Relaxed structures: Mn2Co

Films of Mn2Co with (001) faces were cut to different thicknesses. Each has the bulk's composition, and bare surfaces. The in-plane lattice was held at the bulk's, and all atoms relaxed.

Mn2Co (I41/amd), spin-polarized, not the ground state, relaxed in r2SCAN (doubtful):
{"group": "I4_1/amd", "origin": 2, "cell": {"a": 3.677, "c": 24.275}, "sites": [["Co", "8e", 0, 0.25, 0.2907], ["Mn", "8e", 0, 0.25, 0.1235], ["Mn", "8e", 0, 0.25, 0.7902]]}

The (001) surface of Mn2Co (I41/amd), 5.2 Å film, spin-polarized, not the ground state, relaxed in PBEsol (doubtful):
6
Lattice="3.4668 0 0 0 3.4668 0 0 0 16.4458" pbc="T T F"
Co 0 0 6.543
Mn 1.733 1.733 6.494
Mn 1.733 0 8.223
Mn 0 1.733 8.223
Co 0 0 9.903
Mn 1.733 1.733 9.952

The (001) surface of Mn2Co (I41/amd), 5.2 Å film, spin-polarized, not the ground state, relaxed in r2SCAN (doubtful):
6
Lattice="3.6342 0 0 0 3.6342 0 0 0 16.4458" pbc="T T F"
Mn 1.817 1.817 6.083
Co 0 0 6.466
Mn 1.817 0 8.223
Mn 0 1.817 8.223
Co 0 0 9.979
Mn 1.817 1.817 10.363

The (001) surface of Mn2Co (I41/amd), 10.4 Å film, spin-polarized, not the ground state, relaxed in PBEsol (doubtful):
12
Lattice="3.4668 0 0 0 3.4668 0 0 0 21.6441" pbc="T T F"
Mn 1.733 1.733 6.464
Co 0 0 6.553
Mn 1.733 0 8.253
Mn 0 1.733 8.271
Mn 1.733 1.733 9.937
Co 0 0 9.957
Mn 1.733 0 11.707
Co 0 1.733 11.688
Mn 0 0 13.374
Mn 1.733 1.733 13.392
Co 0 1.733 15.091
Mn 1.733 0 15.18

The (001) surface of Mn2Co (I41/amd), 15.6 Å film, spin-polarized, not the ground state, relaxed in PBEsol (doubtful):
18
Lattice="3.4668 0 0 0 3.4668 0 0 0 26.8424" pbc="T T F"
Mn 1.733 1.733 6.252
Co 0 0 6.476
Mn 0 1.733 8.138
Mn 1.733 0 8.195
Co 0 0 9.944
Mn 1.733 1.733 9.987
Mn 1.733 0 11.694
Co 0 1.733 11.671
Mn 0 0 13.417
Mn 1.733 1.733 13.426
Mn 1.733 0 15.149
Co 0 1.733 15.171
Mn 0 0 16.855
Co 1.733 1.733 16.898
Mn 1.733 0 18.648
Mn 0 1.733 18.705
Co 1.733 1.733 20.367
Mn 0 0 20.591

The (001) surface of Mn2Co (I41/amd), 20.8 Å film, spin-polarized, not the ground state, relaxed in PBEsol (doubtful):
24
Lattice="3.4668 0 0 0 3.4668 0 0 0 32.0407" pbc="T T F"
Mn 1.733 1.733 6.249
Co 0 0 6.478
Mn 0 1.733 8.139
Mn 1.733 0 8.195
Co 0 0 9.949
Mn 1.733 1.733 9.997
Mn 1.733 0 11.689
Co 0 1.733 11.672
Mn 0 0 13.441
Mn 1.733 1.733 13.435
Mn 1.733 0 15.098
Co 0 1.733 15.139
Mn 0 0 16.943
Co 1.733 1.733 16.902
Mn 1.733 0 18.599
Mn 0 1.733 18.606
Mn 0 0 20.352
Co 1.733 1.733 20.369
Mn 0 1.733 22.044
Co 1.733 0 22.092
Mn 0 0 23.846
Mn 1.733 1.733 23.902
Co 1.733 0 25.563
Mn 0 1.733 25.792
